Relaxed structures: MgSnGeO5

In MgSnGeO5, a fraction x of the Ge atoms was replaced by Si. Every composition used one cell of 16 atoms with 2 of these sites, and the atoms and the lattice relaxed.

Mg2Sn2SiGeO10 (Cm), unstable to distortion according to a learned potential, relaxed in PBE:
{"group": "Cm", "cell": {"a": 9.999, "b": 3.807, "c": 10.006, "beta": 90.33}, "sites": [["Ge", "2a", 0.3693, 0.5, 0.8271], ["Mg", "2a", 0.1925, 0, 0.0062], ["Mg", "2a", 0.3134, 0.5, 0.4981], ["O", "2a", 0.0277, 0, 0.1264], ["O", "2a", 0.044, 0, 0.8732], ["O", "2a", 0.2002, 0.5, 0.7035], ["O", "2a", 0.2023, 0.5, 0.2823], ["O", "2a", 0.2178, 0, 0.4964], ["O", "2a", 0.2855, 0.5, 0.0113], ["O", "2a", 0.3159, 0, 0.8249], ["O", "2a", 0.3206, 0, 0.1825], ["O", "2a", 0.4369, 0.5, 0.348], ["O", "2a", 0.4403, 0.5, 0.646], ["Si", "2a", 0.366, 0.5, 0.1805], ["Sn", "2a", 0.133, 0, 0.3025], ["Sn", "2a", 0.1346, 0, 0.6911]]}

MgSnSiO5 (Amm2), relaxed in PBE:
{"group": "Amm2", "cell": {"a": 9.934, "b": 3.755, "c": 9.875}, "sites": [["Mg", "2a", 0, 0, 0.8081], ["Mg", "2b", 0.5, 0, 0.1844], ["O", "2a", 0, 0, 0.2111], ["O", "2b", 0.5, 0, 0.7841], ["O", "4c", 0.1248, 0, 0.9691], ["O", "4c", 0.177, 0, 0.6772], ["O", "4c", 0.2784, 0, 0.2968], ["O", "4c", 0.3472, 0, 0.0636], ["Si", "4c", 0.1745, 0, 0.1329], ["Sn", "4c", 0.3023, 0, 0.8666]]}
